Relaxed structures from a DFT study of SnO2 (P42/mnm) with Ce on 4.17% of the Sn sites (1.1×10²¹ cm⁻³); periodic array of neutral dopants, at the undoped r2SCAN lattice

They can include metastable forms, forms that only their symmetry keeps from distorting, and reference structures, such as a clean host or a free molecule. Many lattices were held, and may come from another functional.

A doped cell (1 Ce, 48 O and 23 Sn atoms), relaxed in r2SCAN on the undoped crystal's lattice:
72
Lattice="0 9.5187 0 -9.5187 0 0 4.7593 4.7593 9.6027" pbc="T T T"
Sn -4.76 0.001 0
O -3.262 1.425 0
O -7.98 1.542 0
O -6.184 3.333 0
O -1.424 3.261 0
Sn -4.757 4.757 0
Sn -0.001 4.76 0
O -3.335 6.185 0
O -8.098 6.262 0
O -1.541 7.978 -0.001
O -6.261 8.097 0
Ce -9.511 9.511 0
O -5.669 0.938 1.601
Sn -7.102 2.417 1.615
Sn -2.392 2.392 1.62
O -3.834 3.834 1.596
O -8.579 3.852 1.601
O -5.683 5.682 1.595
O -0.939 5.668 1.602
Sn -7.124 7.124 1.62
Sn -2.417 7.103 1.614
O -3.851 8.58 1.6
O -0.959 0.958 1.748
O -8.556 8.557 1.755
O -6.203 3.315 3.211
O -1.47 3.329 3.213
Sn -4.758 4.759 3.187
Sn 0 4.759 3.205
O -3.315 6.204 3.211
O 1.472 6.188 3.213
O -6.186 8.046 3.213
O -1.466 8.053 3.201
Sn -4.759 9.519 3.205
O -3.329 10.989 3.213
O 1.465 10.986 3.201
Sn -0.001 9.519 3.267
Sn -2.379 2.38 4.802
Sn 2.38 2.38 4.801
O -3.831 3.832 4.77
O 0.927 3.833 4.801
O -5.687 5.686 4.769
O -0.927 5.686 4.801
Sn -2.38 7.139 4.801
Sn 2.38 7.139 4.801
O -3.833 8.593 4.801
O 0.928 8.592 4.833
O -5.686 10.445 4.801
O -0.928 10.446 4.834
Sn -4.76 4.761 6.336
O -6.225 3.294 6.402
O -1.427 3.287 6.39
Sn 0 4.759 6.398
O -3.295 6.227 6.401
O 1.43 6.23 6.39
O -6.229 8.087 6.39
O -1.445 8.074 6.392
Sn -4.76 9.518 6.398
Sn 0 9.518 6.416
O -3.288 10.947 6.389
O 1.444 10.963 6.391
O -3.797 13.317 7.848
O 3.801 5.718 7.855
O -0.91 5.698 8.001
Sn -2.344 7.176 7.988
Sn 2.367 7.151 7.983
O -3.82 8.612 8.002
O 0.926 8.594 8.007
O -0.924 10.441 8.008
O 3.82 10.427 8.001
Sn -2.365 11.883 7.982
Sn 2.342 11.861 7.988
O 0.908 13.339 8.002
